Relaxed structures from a DFT study of N on O's site in CeO2 (Fm-3m)

They can include metastable forms and reference structures, such as a clean host or a free molecule. Learned potentials proposed many of the starting structures, and made any amorphous part.

A periodic cell (Ce20NO39, charge -1), relaxed in r2SCAN:
60
Lattice="-2.7188 5.4377 8.1565 8.1565 5.4377 2.7188 -8.1565 5.4377 -2.7188" pbc="T T T"
N -6.797 6.8 -1.362
Ce 0.023 0.027 0.017
Ce -2.725 2.728 -0.003
Ce -5.46 5.464 -0.024
Ce -2.713 8.165 -0.003
O -1.369 4.089 1.34
O -1.357 6.8 1.349
O -4.084 4.084 1.359
O 1.358 4.11 1.355
O 4.086 4.087 1.374
O -6.796 6.798 1.39
O -4.07 6.817 1.36
O 1.36 6.8 1.356
O 4.076 6.799 1.363
O -4.075 9.527 1.362
O -1.363 9.516 1.37
O 1.358 9.491 1.356
Ce 0.02 2.699 2.693
Ce -2.721 5.438 2.708
Ce 2.716 5.44 2.717
Ce -5.437 8.157 2.716
Ce -0.002 8.16 2.713
Ce -2.719 10.88 2.716
O -1.363 4.079 4.07
O 1.374 4.085 4.079
O -4.079 6.795 4.074
O -1.364 6.794 4.059
O 1.352 6.8 4.073
O 4.062 6.805 4.079
O 6.763 6.802 4.076
O -9.5 9.512 4.067
O -6.792 9.512 4.07
O -4.078 9.519 4.075
O -1.365 9.511 4.078
O 1.342 9.512 4.083
O -4.079 12.242 4.075
O -1.365 12.22 4.083
Ce 0 5.434 5.428
Ce -2.72 8.157 5.434
Ce 2.711 8.163 5.435
Ce -5.437 10.881 5.434
Ce 0 10.872 5.44
Ce -2.712 13.6 5.433
O -4.087 6.817 6.788
O -1.361 6.799 6.758
O 1.363 6.784 6.786
O -6.792 9.514 6.78
O -4.082 9.526 6.789
O -1.373 9.523 6.789
O 1.363 9.517 6.799
O 4.078 9.518 6.794
O -6.762 12.239 6.792
O -4.062 12.242 6.789
O -1.352 12.238 6.796
O 1.363 12.234 6.81
Ce -0.021 8.136 8.175
Ce -2.717 10.877 8.152
Ce 2.72 10.875 8.161
Ce 0.001 13.598 8.155
O 4.083 9.521 9.509

A periodic cell (Ce20NO39, charge +1), relaxed in r2SCAN:
60
Lattice="-2.7188 5.4377 8.1565 8.1565 5.4377 2.7188 -8.1565 5.4377 -2.7188" pbc="T T T"
N -6.795 6.797 -0.982
Ce -2.703 2.662 -0.03
Ce -5.26 5.24 -0.045
Ce -0.004 5.463 0.003
Ce -2.713 8.152 0.018
Ce -0.005 10.847 0.061
O -6.799 6.798 0.456
O -1.422 4.167 1.325
O 1.407 9.461 1.343
O -4.046 4.005 1.378
O 4.081 4.049 1.411
O 1.327 4.127 1.36
O -4.128 6.771 1.402
O -1.381 6.844 1.405
O 1.35 6.803 1.376
O -4.069 9.513 1.378
O -1.349 9.539 1.391
Ce -0.185 2.919 2.688
Ce 2.698 5.44 2.721
Ce -5.383 8.236 2.733
Ce 0.011 8.155 2.74
Ce -2.709 10.902 2.725
Ce -2.764 5.498 2.75
O 4.059 6.764 4.039
O 1.323 4.061 4.121
O -1.434 4.164 4.094
O -4.087 6.836 4.11
O 1.35 6.797 4.088
O 6.756 6.84 4.081
O -9.502 9.49 4.072
O -6.776 9.526 4.094
O -4.066 9.535 4.074
O -1.365 9.531 4.085
O 1.379 9.538 4.12
O -4.052 12.254 4.072
O -1.323 12.283 4.12
O -1.356 6.834 4.166
Ce -5.401 10.878 5.43
Ce 0.006 5.456 5.49
Ce 2.709 8.146 5.455
Ce -2.716 8.152 5.485
Ce -0.065 10.802 5.455
Ce -2.724 13.607 5.46
O 1.353 12.239 6.516
O -4.079 6.771 6.806
O 1.378 6.798 6.8
O -6.724 9.419 6.758
O -4.049 9.504 6.793
O -1.355 9.505 6.792
O 4.04 9.538 6.811
O -6.737 12.176 6.8
O -4.058 12.241 6.811
O -1.357 12.209 6.822
O 1.335 9.511 6.853
O -1.352 6.78 6.983
Ce 2.725 10.852 8.148
Ce -0.005 13.564 8.109
Ce 0.022 8.16 8.234
O 1.345 12.181 9.41
O 4.08 9.508 9.54

A periodic cell (Ce20NO39, charge +3), relaxed in r2SCAN:
60
Lattice="-2.7188 5.4377 8.1565 8.1565 5.4377 2.7188 -8.1565 5.4377 -2.7188" pbc="T T T"
O -4.261 6.783 -1.395
Ce -2.669 2.721 -0.05
Ce -0.052 5.484 -0.017
Ce -2.8 8.134 0.001
Ce -5.383 5.341 0.076
O -4.062 4.059 1.327
O -6.883 6.653 1.306
O 1.378 6.84 1.332
O -1.386 9.432 1.332
O 1.354 9.712 1.347
O -1.382 4.051 1.361
O -4.086 6.759 1.372
O -1.358 6.758 1.379
O -4.063 9.512 1.397
O 1.362 3.949 1.484
N 1.963 3.325 2.617
Ce -2.707 5.415 2.73
Ce 2.858 5.568 2.68
Ce -5.406 8.08 2.729
Ce 0.011 8.135 2.722
Ce -2.739 10.778 2.727
Ce -0.267 2.637 2.799
O 1.401 3.98 3.773
O -6.82 9.515 3.933
O 4.194 6.799 4.048
O -1.366 4.051 4.108
O 1.401 6.718 4.071
O 6.968 6.711 4.052
O -4.061 6.779 4.052
O -4.097 9.447 4.099
O 1.385 9.416 4.054
O -9.549 9.485 4.056
O -1.354 9.472 4.085
O -4.125 12.167 4.073
O -1.468 12.172 4.097
O -1.339 6.78 4.16
Ce 2.765 8.111 5.4
Ce -5.464 10.841 5.407
Ce -0.011 10.854 5.42
Ce -2.785 13.545 5.442
Ce -0.048 5.467 5.466
Ce -2.707 8.153 5.474
O 1.391 9.507 6.733
O -4.06 6.766 6.756
O 1.358 6.804 6.76
O -6.777 9.5 6.752
O -4.05 9.514 6.795
O 4.091 9.479 6.77
O -4.172 12.201 6.816
O -1.414 12.226 6.798
O 1.354 12.241 6.758
O -1.329 9.519 6.864
O -1.325 6.772 6.991
Ce 0.147 8.21 8.035
Ce 2.737 10.881 8.103
Ce -0.012 13.605 8.104
Ce -2.814 16.171 8.057
O 1.418 9.569 9.424
O 4.048 9.46 9.494
O 1.397 12.286 9.466

A periodic cell (Ce20NO39, charge +3, atomic moments summing to 1.6 μB), relaxed in r2SCAN:
60
Lattice="-2.7188 5.4377 8.1565 8.1565 5.4377 2.7188 -8.1565 5.4377 -2.7188" pbc="T T T"
O -4.117 6.705 -1.349
N -6.806 6.783 -0.984
Ce -2.652 2.609 -0.036
Ce -5.152 5.117 0.008
Ce -0.015 5.464 0.011
Ce -2.756 8.133 0.023
O -6.823 6.778 0.289
O 1.43 9.529 1.346
O -3.995 3.956 1.4
O 1.303 4.047 1.371
O 4.061 4.03 1.377
O -1.437 4.202 1.352
O -4.204 6.737 1.407
O 1.341 6.799 1.375
O -1.412 6.863 1.415
O -4.08 9.497 1.378
O -1.347 9.543 1.36
Ce 2.702 5.423 2.718
Ce 0.016 8.171 2.737
Ce -2.682 10.903 2.715
Ce -0.286 3.045 2.755
Ce -2.788 5.553 2.78
Ce -5.377 8.269 2.784
O 4.112 6.735 4.034
O 1.286 4.025 4.129
O -1.474 4.222 4.135
O 1.373 6.792 4.092
O -4.089 6.867 4.12
O 6.868 6.856 4.079
O -9.527 9.481 4.078
O -6.781 9.551 4.112
O -4.051 9.554 4.085
O -1.341 9.562 4.08
O 1.425 9.575 4.108
O -4.032 12.251 4.074
O -1.279 12.334 4.114
O -1.342 6.869 4.169
Ce -5.398 10.876 5.44
Ce 0.01 5.483 5.51
Ce 2.737 8.129 5.455
Ce -2.7 8.169 5.484
Ce -0.07 10.819 5.469
Ce -2.752 13.591 5.466
O 1.339 12.254 6.54
O -4.065 6.73 6.792
O 1.392 6.827 6.812
O -6.688 9.377 6.775
O -4.026 9.484 6.809
O -1.328 9.513 6.798
O 1.33 9.519 6.822
O 4.024 9.549 6.81
O -4.106 12.223 6.822
O -1.384 12.202 6.817
O -1.339 6.78 6.991
Ce 0.061 8.202 8.144
Ce 2.707 10.86 8.13
Ce -0.009 13.554 8.109
Ce -2.766 16.216 8.116
O 1.343 12.163 9.419
O 4.053 9.482 9.529

A periodic cell (Ce20NO39, atomic moments summing to 0.8 μB), relaxed in r2SCAN:
60
Lattice="-2.7188 5.4377 8.1565 8.1565 5.4377 2.7188 -8.1565 5.4377 -2.7188" pbc="T T T"
N -6.793 6.797 -1.361
Ce -2.716 2.711 -0.009
Ce -5.406 5.408 -0.016
Ce -2.715 8.15 0.002
Ce -0.024 10.847 0.01
O -6.793 6.8 1.284
O -4.076 4.076 1.353
O -1.367 4.088 1.35
O 1.361 4.103 1.356
O -4.065 6.801 1.364
O -1.354 6.799 1.371
O 1.362 6.798 1.356
O -4.081 9.517 1.356
O -1.365 9.51 1.366
O 1.364 9.491 1.357
Ce -0.028 2.752 2.704
Ce -2.72 5.449 2.722
Ce 2.715 5.444 2.716
Ce -5.434 8.164 2.7
Ce 0.006 8.154 2.724
Ce -2.723 10.878 2.719
O -1.362 4.087 4.073
O 1.359 4.091 4.084
O -4.075 6.804 4.075
O -1.358 6.802 4.114
O 1.357 6.8 4.076
O 4.07 6.799 4.071
O 6.771 6.798 4.073
O -9.508 9.511 4.068
O -6.793 9.519 4.073
O -4.076 9.518 4.076
O -1.359 9.519 4.075
O 1.357 9.511 4.082
O -4.076 12.239 4.075
O -1.365 12.238 4.079
Ce -2.717 8.165 5.45
Ce 2.72 8.157 5.434
Ce -5.428 10.878 5.431
Ce -0.002 10.876 5.416
Ce -2.715 13.596 5.435
Ce 0.008 5.439 5.452
O -4.085 6.799 6.786
O 1.37 6.8 6.791
O -6.784 9.509 6.783
O -4.069 9.516 6.795
O -1.353 9.53 6.784
O 1.367 9.524 6.797
O 4.081 9.522 6.793
O -6.764 12.236 6.797
O -4.064 12.236 6.798
O -1.351 12.238 6.791
O 1.365 12.239 6.756
O -1.36 6.803 6.865
Ce 2.726 10.886 8.146
Ce 0.001 13.59 8.144
Ce 0.032 8.189 8.166
Ce -2.71 10.883 8.151
O 1.372 9.526 9.519
O 4.082 9.516 9.515
O 1.359 12.236 9.498

A periodic cell (Ce20NO39, charge +2, atomic moments summing to 0.8 μB), relaxed in r2SCAN:
60
Lattice="-2.7188 5.4377 8.1565 8.1565 5.4377 2.7188 -8.1565 5.4377 -2.7188" pbc="T T T"
N -6.796 6.802 -0.792
Ce -2.682 2.645 -0.029
Ce -5.228 5.2 -0.016
Ce -0.01 5.464 0.007
Ce -2.734 8.14 0.021
Ce -0.041 10.799 -0.002
O -6.807 6.785 0.547
O -1.423 4.178 1.338
O 1.404 9.502 1.337
O -4.025 3.987 1.385
O 4.075 4.044 1.386
O 1.331 4.088 1.353
O -4.142 6.766 1.405
O -1.388 6.849 1.411
O 1.35 6.804 1.374
O -4.073 9.508 1.375
O -1.348 9.537 1.372
Ce -0.211 2.958 2.719
Ce 2.702 5.434 2.719
Ce 0.013 8.161 2.74
Ce -2.698 10.902 2.719
Ce -2.769 5.514 2.762
Ce -5.377 8.251 2.757
O 4.087 6.753 4.041
O 1.32 4.057 4.125
O -1.447 4.181 4.111
O 1.361 6.791 4.091
O 6.817 6.833 4.069
O -4.085 6.851 4.112
O -9.521 9.489 4.074
O -6.78 9.539 4.1
O -4.063 9.543 4.08
O -1.359 9.542 4.084
O 1.385 9.541 4.119
O -4.053 12.251 4.072
O -1.322 12.292 4.115
O -1.348 6.844 4.179
Ce 2.724 8.141 5.449
Ce -5.403 10.879 5.437
Ce 0.007 5.462 5.497
Ce -2.711 8.158 5.485
Ce -0.071 10.813 5.461
Ce -2.738 13.594 5.457
O 1.347 12.246 6.54
O -4.07 6.748 6.797
O 1.376 6.817 6.803
O -6.711 9.406 6.767
O -4.036 9.494 6.799
O -1.338 9.504 6.795
O 1.331 9.519 6.835
O 4.032 9.544 6.812
O -6.791 12.175 6.795
O -4.085 12.23 6.816
O -1.371 12.207 6.818
O -1.346 6.781 7.026
Ce 2.713 10.866 8.133
Ce -0.005 13.56 8.109
Ce 0.056 8.196 8.178
O 1.347 12.179 9.421
O 4.068 9.497 9.533

A periodic cell (Ce20NO39, charge +5), relaxed in r2SCAN:
60
Lattice="-2.7188 5.4377 8.1565 8.1565 5.4377 2.7188 -8.1565 5.4377 -2.7188" pbc="T T T"
O -4.253 6.807 -1.397
Ce -2.65 2.765 -0.092
Ce -5.362 5.327 0.022
Ce -2.813 8.155 0.007
N -6.09 8.544 0.26
O -6.952 6.756 1.072
O -4.011 4.089 1.304
O -1.277 4.075 1.336
O 1.394 6.729 1.312
O 1.35 9.637 1.329
O -4.094 6.771 1.403
O -1.37 6.795 1.358
O -1.396 9.444 1.351
O -4.09 9.575 1.375
O 1.588 3.234 1.779
Ce -2.704 5.463 2.72
Ce 2.916 5.701 2.659
Ce 0.009 8.138 2.715
Ce -2.763 10.767 2.729
Ce -0.487 2.598 2.803
Ce -5.352 8.095 2.804
O 1.417 3.942 3.772
O -6.831 9.513 3.933
O 1.425 6.707 4.038
O 6.877 6.71 4.047
O 4.184 6.849 4.015
O 1.402 9.473 4.04
O -1.377 4.067 4.123
O -4.048 6.791 4.082
O -1.327 6.788 4.149
O -9.58 9.514 4.055
O -4.085 9.452 4.089
O -1.336 9.476 4.118
O -4.142 12.193 4.053
O -1.531 12.151 4.132
Ce 2.781 8.149 5.382
Ce -0.029 10.845 5.425
Ce -5.469 10.854 5.387
Ce -0.065 5.489 5.491
Ce -2.691 8.152 5.487
Ce -2.834 13.576 5.47
O 1.374 6.802 6.725
O -6.78 9.523 6.73
O 1.41 9.524 6.712
O 1.355 12.231 6.684
O -4.052 6.784 6.767
O -4.049 9.544 6.765
O 4.094 9.502 6.767
O -4.187 12.231 6.805
O -1.414 12.256 6.776
O -1.316 9.548 6.93
O -1.319 6.778 6.968
Ce 0.193 8.185 7.966
Ce 2.733 10.888 8.099
Ce -2.8 10.976 8.082
Ce -0.029 13.625 8.072
Ce -2.823 16.183 8.075
O 1.32 9.618 9.442
O 1.409 12.332 9.427
O 4 9.492 9.513

A periodic cell (Ce20NO39, charge +4, atomic moments summing to 0.8 μB), relaxed in r2SCAN:
60
Lattice="-2.7188 5.4377 8.1565 8.1565 5.4377 2.7188 -8.1565 5.4377 -2.7188" pbc="T T T"
O -4.263 6.791 -1.397
Ce -2.651 2.751 -0.067
Ce -2.81 8.141 0.006
Ce -5.386 5.335 0.068
O -6.946 6.663 1.226
O -4.038 4.076 1.323
O 1.398 6.793 1.33
O -1.394 9.428 1.341
O 1.351 9.681 1.342
O -1.344 4.046 1.364
O -4.101 6.768 1.383
O -1.357 6.765 1.378
O -4.08 9.538 1.39
O 1.402 3.746 1.543
N 2.031 3.297 2.678
Ce -2.704 5.435 2.729
Ce 2.905 5.665 2.68
Ce 0.012 8.141 2.724
Ce -2.754 10.758 2.729
Ce -0.373 2.597 2.827
Ce -5.393 8.079 2.752
O 1.441 3.935 3.732
O -6.828 9.515 3.918
O 4.205 6.831 4.037
O -1.358 4.042 4.115
O 1.424 6.7 4.057
O 6.94 6.708 4.065
O -4.056 6.782 4.063
O -4.099 9.439 4.097
O 1.398 9.415 4.057
O -9.569 9.497 4.055
O -1.351 9.469 4.098
O -4.137 12.168 4.068
O -1.511 12.156 4.116
O -1.332 6.781 4.154
Ce 2.774 8.123 5.404
Ce -5.469 10.85 5.403
Ce -0.011 10.846 5.417
Ce -0.058 5.479 5.475
Ce -2.7 8.147 5.48
Ce -2.814 13.55 5.458
O 1.361 6.799 6.742
O -6.78 9.517 6.745
O 1.407 9.514 6.728
O 1.356 12.237 6.737
O -4.054 6.774 6.766
O -4.043 9.53 6.789
O 4.102 9.489 6.769
O -4.174 12.208 6.82
O -1.416 12.241 6.796
O -1.324 9.528 6.89
O -1.323 6.768 6.983
Ce 0.171 8.198 8.003
Ce -2.775 10.939 8.123
Ce 2.741 10.885 8.102
Ce -0.018 13.623 8.086
Ce -2.824 16.17 8.068
O 1.379 9.605 9.437
O 4.025 9.47 9.502
O 1.407 12.318 9.454

A periodic cell (Ce20NO39, charge +5), relaxed in r2SCAN:
60
Lattice="-2.7188 5.4377 8.1565 8.1565 5.4377 2.7188 -8.1565 5.4377 -2.7188" pbc="T T T"
N -6.236 6.402 -1.621
O -6.578 5.184 -1.438
O -4.998 6.634 -1.396
O -4.105 4.032 -1.217
Ce -2.7 2.68 -0.008
Ce -0.074 5.476 0.011
Ce -2.667 8.218 0.072
Ce -5.225 5.177 0.51
O -6.763 6.734 1.198
O 1.332 4.076 1.298
O -3.987 6.75 1.318
O -4.032 9.489 1.328
O -1.235 9.496 1.295
O -1.345 4.107 1.4
O -1.344 6.795 1.428
O 1.355 6.984 1.381
O -3.956 3.9 1.575
Ce 2.726 5.421 2.701
Ce -5.431 8.155 2.673
Ce -2.681 10.864 2.681
Ce -0.052 2.812 2.764
Ce -2.646 5.413 2.835
Ce -0.065 8.043 2.816
O 4.115 6.718 4.048
O -4.099 6.767 4.008
O 6.933 6.821 4.006
O 1.37 9.373 4.009
O -1.378 9.518 4.021
O -1.366 12.267 4.029
O 1.366 4.037 4.078
O -1.353 6.78 4.148
O -6.796 9.494 4.107
O -4.099 9.483 4.051
O -4.058 12.138 4.1
O -1.339 4.068 4.162
O 1.359 6.696 4.165
O -9.559 9.517 4.21
Ce -0.061 10.937 5.328
Ce -2.764 8.181 5.39
Ce -5.402 10.752 5.413
Ce 0.004 5.42 5.524
Ce 2.743 7.981 5.526
Ce -2.763 13.562 5.453
O 1.338 9.571 6.646
O -4.172 6.81 6.681
O -1.413 9.632 6.693
O 1.303 12.256 6.694
O -1.416 6.868 6.823
O -4.086 9.501 6.797
O -4.318 12.213 6.84
O -1.436 12.253 6.781
O 4.07 9.449 6.862
O 1.366 6.806 6.952
Ce -0.046 8.457 7.91
Ce 2.666 10.859 8.055
Ce 0.048 13.509 8.095
O 1.335 9.41 9.434
O 1.324 12.161 9.446
O 4 9.508 9.473
Ce 5.2 10.9 10.621

A periodic cell (Ce20NO39, charge +5), relaxed in r2SCAN:
60
Lattice="-2.7188 5.4377 8.1565 8.1565 5.4377 2.7188 -8.1565 5.4377 -2.7188" pbc="T T T"
O -4.229 6.755 -1.314
N -7.383 6.548 -0.95
Ce -2.693 2.697 -0.067
Ce -5.225 5.186 0.01
Ce -0.032 5.451 0.044
Ce -2.791 8.139 0.055
O -7.025 6.77 0.251
O 1.401 9.483 1.336
O -1.373 9.62 1.34
O -4.035 4.015 1.364
O -1.44 4.119 1.426
O 4.068 4.079 1.416
O -4.269 6.771 1.442
O 1.326 6.755 1.404
O -1.447 6.863 1.438
O -4.087 9.512 1.439
O -0.457 1.383 1.523
O 1.325 3.994 1.462
Ce 2.764 5.464 2.747
Ce -2.832 5.57 2.786
Ce 0.007 8.181 2.753
Ce -2.735 10.829 2.812
Ce -5.376 8.283 2.863
Ce -0.212 3.288 2.987
O -9.483 9.404 4.043
O 4.352 6.764 4.056
O 1.467 6.859 4.111
O -4.046 9.539 4.146
O -1.361 9.572 4.115
O 1.385 9.648 4.115
O -4.082 12.215 4.09
O -1.337 12.379 4.082
O 1.342 4.136 4.229
O -1.512 4.335 4.235
O -4.086 6.855 4.187
O -1.3 6.917 4.191
O -6.778 9.584 4.17
Ce -2.782 13.514 5.435
Ce -2.691 8.151 5.533
Ce 2.746 8.184 5.47
Ce -0.093 10.827 5.504
Ce -5.434 10.894 5.482
Ce 0.054 5.584 5.585
O 1.322 12.276 6.572
O -6.716 9.418 6.81
O 4.011 9.542 6.779
O 1.315 9.55 6.848
O -1.42 12.165 6.828
O -4.086 6.698 6.912
O 1.387 6.885 6.853
O -4.049 9.471 6.854
O -1.349 9.494 6.851
O -4.156 12.192 6.859
O -1.335 6.749 7.004
Ce -2.722 16.021 7.933
Ce 2.691 10.862 8.149
Ce -0.012 13.53 8.126
Ce 0.056 8.238 8.174
O 1.34 12.211 9.446
O 4.033 9.407 9.463

A periodic cell (Ce20NO39, charge +4, atomic moments summing to 0.8 μB), relaxed in r2SCAN:
60
Lattice="-2.7188 5.4377 8.1565 8.1565 5.4377 2.7188 -8.1565 5.4377 -2.7188" pbc="T T T"
O -4.244 6.746 -1.377
N -7.382 6.611 -0.959
Ce -2.707 2.703 -0.119
Ce -5.291 5.2 -0.054
Ce -2.792 8.121 -0.001
O -7.12 6.63 0.366
O -4.063 4.017 1.303
O 1.321 6.747 1.342
O 1.399 9.441 1.275
O -1.389 9.529 1.288
O 1.325 4.034 1.385
O -1.446 4.098 1.352
O 4.062 4.059 1.357
O -4.257 6.763 1.381
O -1.446 6.815 1.374
O -4.095 9.505 1.373
O -0.565 1.271 1.514
Ce 2.751 5.447 2.685
Ce -2.827 5.529 2.719
Ce 0.002 8.142 2.692
Ce -2.722 10.83 2.745
Ce -5.379 8.261 2.786
Ce -0.189 3.196 2.88
O 4.339 6.756 3.998
O -9.501 9.41 3.996
O -1.365 9.559 4.049
O -4.113 12.201 4.03
O -1.496 4.286 4.145
O -4.094 6.832 4.123
O 1.451 6.803 4.052
O -1.32 6.891 4.133
O -4.052 9.524 4.078
O 1.376 9.541 4.072
O -6.784 9.558 4.101
O -1.419 12.363 4.069
O 1.336 4.095 4.155
Ce 2.725 8.159 5.41
Ce -0.09 10.821 5.417
Ce -5.45 10.88 5.418
Ce -2.793 13.525 5.388
Ce 0.028 5.535 5.508
Ce -2.713 8.132 5.471
O 1.32 12.254 6.501
O 4.005 9.526 6.728
O 1.357 6.859 6.79
O -6.738 9.422 6.753
O -4.064 9.469 6.785
O -1.364 9.48 6.775
O 1.303 9.536 6.797
O -4.168 12.187 6.798
O -1.415 12.156 6.778
O -4.103 6.701 6.858
O -1.354 6.738 6.937
Ce -2.729 16.042 7.943
Ce 0.021 8.216 8.123
Ce 2.687 10.847 8.098
Ce -2.756 10.881 8.137
Ce -0.022 13.521 8.068
O 4.028 9.419 9.426
O 1.331 12.198 9.383

A periodic cell (Ce20NO39, charge +3, atomic moments summing to 1.6 μB), relaxed in r2SCAN:
60
Lattice="-2.7188 5.4377 8.1565 8.1565 5.4377 2.7188 -8.1565 5.4377 -2.7188" pbc="T T T"
O -4.347 6.794 -1.356
O -4.065 4.059 -1.342
Ce -2.735 2.747 -0.077
Ce -0.016 5.407 0.007
Ce -2.789 8.092 -0.003
Ce -5.424 5.364 0.051
O -0.869 1.355 1.328
N 0.4 1.408 1.28
O -4.092 4.054 1.316
O 1.359 6.782 1.336
O -6.785 6.875 1.264
O -1.39 9.511 1.274
O 1.366 9.563 1.282
O -1.367 4.04 1.406
O 1.396 4.032 1.428
O -4.077 6.747 1.371
O -1.36 6.786 1.36
O -4.093 9.465 1.36
Ce -2.725 5.446 2.716
Ce 2.78 5.461 2.697
Ce -5.425 8.137 2.737
Ce 0.005 8.149 2.691
Ce -2.756 10.756 2.752
Ce 0.014 3.021 2.999
O 4.304 6.76 4.044
O -9.495 9.366 3.982
O 1.348 9.541 4.049
O -4.097 12.143 4.048
O -1.378 12.272 3.995
O -1.382 4.176 4.144
O -4.07 6.765 4.088
O -1.312 6.838 4.108
O 1.452 6.847 4.051
O -6.798 9.528 4.12
O -4.073 9.463 4.086
O -1.368 9.519 4.057
O 1.397 4.202 4.182
Ce 2.755 8.151 5.41
Ce -5.479 10.838 5.437
Ce -0.017 10.879 5.392
Ce -2.77 13.456 5.361
Ce 0.049 5.532 5.497
Ce -2.71 8.107 5.455
O 4.076 9.461 6.734
O 1.34 12.232 6.738
O -4.088 6.679 6.81
O 1.385 6.848 6.799
O -4.073 9.446 6.8
O -1.359 9.468 6.794
O 1.345 9.528 6.76
O -4.19 12.143 6.799
O -1.416 12.146 6.753
O -1.332 6.707 6.881
Ce -2.736 15.963 7.855
Ce 0.036 8.239 8.092
Ce 2.7 10.856 8.102
Ce 0.004 13.55 8.129
O 4.037 9.353 9.396
O 1.375 9.527 9.488
O 1.357 12.244 9.473

A periodic cell (Ce20NO39, charge +1), relaxed in r2SCAN:
60
Lattice="-2.7188 5.4377 8.1565 8.1565 5.4377 2.7188 -8.1565 5.4377 -2.7188" pbc="T T T"
N -6.6 6.782 -1.347
O -5.432 7.347 -0.798
Ce -2.676 2.691 0.001
Ce -0.032 5.448 0.008
Ce -5.471 5.257 0.131
Ce -2.668 8.223 0.068
O -1.369 4.081 1.345
O 1.329 4.146 1.294
O -3.99 6.72 1.334
O -4.075 3.979 1.408
O -6.808 6.718 1.431
O -1.32 6.812 1.356
O 1.394 6.776 1.391
O 4.1 6.834 1.368
O 1.356 9.438 1.387
O -4.051 9.484 1.355
O -1.344 9.513 1.354
Ce 0.049 2.722 2.719
Ce -2.699 5.398 2.719
Ce 2.744 5.406 2.705
Ce -5.429 8.088 2.678
Ce 0.015 8.104 2.735
Ce -2.66 10.871 2.703
O -4.08 6.751 4.049
O -6.752 9.469 4.049
O -4.047 9.459 4.039
O 1.389 4.043 4.063
O -1.331 4.053 4.085
O 4.133 6.744 4.069
O -1.343 6.759 4.054
O 6.89 6.797 4.062
O 1.352 9.423 4.117
O -9.458 9.526 4.088
O -1.344 9.498 4.054
O -4.036 12.174 4.066
O -1.348 12.239 4.077
O 1.398 6.734 4.152
Ce -5.346 10.746 5.346
Ce 0.021 5.402 5.443
Ce -2.71 8.113 5.396
Ce -10.798 10.873 5.43
Ce -0.021 10.898 5.428
Ce -2.719 13.592 5.441
Ce 2.751 8.089 5.478
O -1.349 6.82 6.727
O -1.382 9.561 6.739
O -4.059 6.772 6.791
O -4.055 9.471 6.763
O 1.372 9.532 6.759
O 4.089 9.459 6.831
O -6.778 9.661 6.8
O -4.337 12.217 6.792
O 1.329 12.223 6.829
O -1.45 12.26 6.816
O 1.388 6.777 6.985
Ce -0.045 8.285 8.01
Ce 2.744 10.868 8.162
Ce 0.002 13.577 8.164
O 1.445 9.513 9.483
O 4.151 9.5 9.55

A periodic cell (Ce39NO77, charge -1), relaxed in r2SCAN:
117
Lattice="-8.1565 5.4377 8.1565 -8.1565 -8.1565 5.4377 8.1565 5.4377 8.1565" pbc="T T T"
O -1.37 -1.37 1.376
Ce -2.721 -0.003 2.721
O -4.08 -4.081 4.08
O -4.085 -1.363 4.083
O -1.368 -1.37 4.084
O -1.369 1.341 4.088
O -4.083 1.36 4.077
O 1.361 1.357 4.116
Ce -2.724 -2.724 5.44
Ce -5.439 0.002 5.439
Ce -0.002 -0.003 5.437
Ce -2.714 2.716 5.432
Ce 2.722 2.72 5.441
Ce -8.134 -8.134 5.46
Ce -5.46 -5.459 5.46
N -6.797 -6.797 6.797
O -4.069 -4.069 6.816
O -6.798 -4.04 6.798
O -4.079 -1.356 6.797
O -1.362 -1.362 6.801
O -6.798 -1.345 6.798
O -6.799 1.36 6.796
O -4.076 1.355 6.794
O -1.358 1.359 6.801
O 1.36 1.359 6.812
O -6.779 4.07 6.786
O -4.069 4.072 6.788
O -1.353 4.074 6.794
O 1.36 4.077 6.803
O 4.082 4.081 6.806
Ce -8.134 -5.46 8.134
Ce -5.436 -2.719 8.16
Ce -8.158 0 8.156
Ce -2.719 0 8.156
Ce -5.436 2.718 8.153
Ce 0.001 2.718 8.159
Ce -2.716 5.436 8.153
Ce 2.718 5.436 8.159
O -9.513 -4.08 9.513
O -6.779 -4.071 9.527
O -4.07 -4.071 9.526
O -9.515 -1.365 9.515
O -6.799 -1.36 9.517
O -4.076 -1.355 9.519
O -1.358 -1.359 9.512
O -6.798 1.345 9.515
O -9.518 1.353 9.514
O -4.079 1.355 9.515
O -1.362 1.362 9.512
O 1.362 1.361 9.517
O -6.798 4.04 9.515
O -4.069 4.069 9.498
O -1.354 4.079 9.516
O 1.358 4.079 9.52
O 4.074 4.076 9.517
Ce -8.154 -2.726 10.871
Ce -2.714 -2.716 10.881
Ce -10.879 -0.005 10.878
Ce -5.439 -0.003 10.874
Ce -0.002 0.003 10.875
Ce -8.16 2.715 10.876
Ce -2.724 2.724 10.873
Ce 2.716 2.715 10.882
Ce 0.001 5.44 10.877
Ce -5.46 5.459 10.852
O -12.226 -1.376 12.225
O -9.511 -1.361 12.232
O -6.797 -1.363 12.235
O -4.084 -1.36 12.235
O -1.37 -1.341 12.226
O -9.521 1.351 12.238
O -6.798 1.352 12.233
O -4.085 1.363 12.23
O -1.367 1.369 12.228
O 1.342 1.371 12.228
O -6.816 4.066 12.242
O -4.08 4.081 12.232
O -1.364 4.086 12.232
O 1.359 4.085 12.235
O -4.068 6.814 12.245
O -1.354 6.799 12.236
O 1.361 6.801 12.234
Ce -8.156 -0.003 13.592
Ce -2.721 0.003 13.592
Ce -5.44 2.723 13.587
Ce -0.003 2.723 13.593
Ce -2.722 5.443 13.591
Ce 0.003 8.163 13.598
O -6.798 1.359 14.95
O -1.37 1.371 14.937
O -4.079 4.08 14.948
O -12.195 -1.359 14.952
O -9.501 -1.359 14.954
O -6.796 -1.359 14.953
O -4.093 -1.359 14.954
O -1.397 -1.359 14.954
O -9.51 1.358 14.952
O -4.083 1.361 14.951
O -6.795 4.077 14.952
O -1.361 4.085 14.954
O -4.076 6.796 14.959
O -1.359 6.803 14.955
O -1.357 9.517 14.956
Ce -10.873 0.002 16.316
Ce -5.438 0.002 16.31
Ce -8.155 2.72 16.31
Ce -2.715 2.716 16.308
Ce -5.437 5.438 16.313
Ce -2.715 8.16 16.317
O -9.509 1.364 17.676
O -6.796 1.361 17.665
O -4.074 1.357 17.665
O -6.797 4.079 17.658
O -4.076 4.08 17.665
O -4.079 6.796 17.678
Ce -5.435 2.718 19.029
O -6.798 4.079 20.353
